Relaxed structures: BiSbTe3

The amount of As in BiSbTe3 was varied, by putting it in place of one Te atom (next to 4 Bi and 2 Sb) in cells of 20 and 10 atoms. In each cell the atoms and the lattice relaxed.

As substituting for Te (next to 4 Bi and 2 Sb) in BiSbTe3 (Immm), 8.33% As, relaxed in PBE (VASP):
20
Lattice="4.3883 6.3109 0 -4.4666 6.3654 0 -2.1941 -3.1554 11.6886" pbc="T T T"
Te 2.198 6.319 0.031
Te -2.276 6.357 0.031
Te 2.194 3.155 0.142
Sb -0.005 3.177 2.264
Sb -0.073 9.499 2.264
Te -0.039 6.338 2.409
Te 0 0 2.546
Te 2.194 3.155 4.499
Te -2.233 3.183 4.582
Bi -2.217 6.347 4.688
Bi 2.139 6.33 4.688
Bi -4.452 3.077 7.043
Bi -0.015 3.288 7.043
Te 0 0 7.096
As -0.039 6.338 7.354
Sb -2.361 0.015 9.225
Te -2.233 3.183 9.195
Te 2.194 3.155 9.237
Sb -2.105 6.35 9.225
Te -0.039 6.338 11.636

As substituting for Te (next to 4 Bi and 2 Sb) in BiSbTe3 (Immm), 16.7% As, relaxed in PBE (VASP):
10
Lattice="-4.2897 0 0 0 6.361 0 2.1448 -3.1805 -12.0088" pbc="T T T"
Te 0 3.181 -11.916
Te 0 0 -11.726
Sb -2.145 0 -9.622
Te -2.145 3.18 -9.481
Bi 0 3.18 -7.279
Te 0 0 -7.228
Bi -2.145 0 -4.746
As -2.145 3.18 -4.637
Sb 0 3.18 -2.871
Te 0 0 -2.548
